Crystal record: TaNb2WC4 (R-3m)

TaNb2WC4 was built from ZrNb2WC4 (R3m; itself made from ZrNb3C4 by substitution) by replacing Zr by Ta, then rearranging the Nb and W atoms into a pattern of space group R-3m.

Our DFT code relaxed the cell in r2SCAN, with our DFT code's soft PAW datasets, plane waves to 500 eV, Gaussian smearing of 0.1 eV. That geometry also served for the hybrid HSE06 (our DFT code).

Computing times, on virtual CPUs of a shared AMD EPYC server
Method | k-points | One run
r2SCAN (our DFT code) | 12×12×12 | 3 min on 2 CPUs
r2SCAN (VASP) | 12×12×12 | not given
OFR2 (VASP) | 12×12×12 | not given
r2SCAN+D3(BJ) (our DFT code) | 12×12×12 | 90 s on 2 CPUs
HSE06 (our DFT code) | 11×11×11 | 73 s on 16 CPUs
One run is the wall time to compute the 16-atom cell from scratch, at fixed geometry with those k-points, plus any analysis of its bands, orbitals and charges, which differs between methods.

A machine-learned potential finds that this structure, once disturbed, distorts and gains at least 5 meV per atom. The formation energy's elemental references include diamond-cubic C. HSE06 tends to make a metal's bands too wide and its moments too large, so a GGA is often nearer to measurement. The density of states is a broadened average over interpolated bands, and can be 20% or more from the value at the Fermi level itself. The k-mesh alone can make changes of about 3% in the density of states, so its trend here is hardly resolved.

The crystal is trigonal (R-3m). Its primitive cell in POSCAR format:
TaNb2WC4
1.0
1.5722 -2.7232 0
-1.5722 -2.7232 0
0 -1.8155 -20.5223
C Ta Nb W
8 2 4 2
Direct
0.6874 0.6874 0.9378
0.1875 0.1875 0.4376
0.0634 0.0634 0.8098
0.5609 0.5609 0.3173
0.8125 0.8125 0.5624
0.3126 0.3126 0.0622
0.4391 0.4391 0.6827
0.9366 0.9366 0.1902
0 0 0
0.5 0.5 0.5
0.7507 0.7507 0.7479
0.2493 0.2493 0.2521
0.3756 0.3756 0.8732
0.6244 0.6244 0.1268
0.8744 0.8744 0.3767
0.1256 0.1256 0.6233

Property | Method and value
Formation energy (eV/atom) | r2SCAN gives −0.481
Volume per atom (Å³) | r2SCAN gives 10.98
Density of states within 0.4 eV of E_F (states/eV per atom) | r2SCAN gives 0.36, HSE06 gives 0.30

It has no band gap in r2SCAN, and the states at the Fermi level are mainly Nb d and W d. It has none in HSE06 either.

At 0 K, PBEsol in our DFT code finds no imaginary vibration at the zone centre, though the machine-learned potential MACE-MPA-0 finds it unstable, with imaginary vibration at the zone centre (down to 54i cm⁻¹). In r2SCAN another ordering, of space group R-3m, lies 6 meV/atom lower.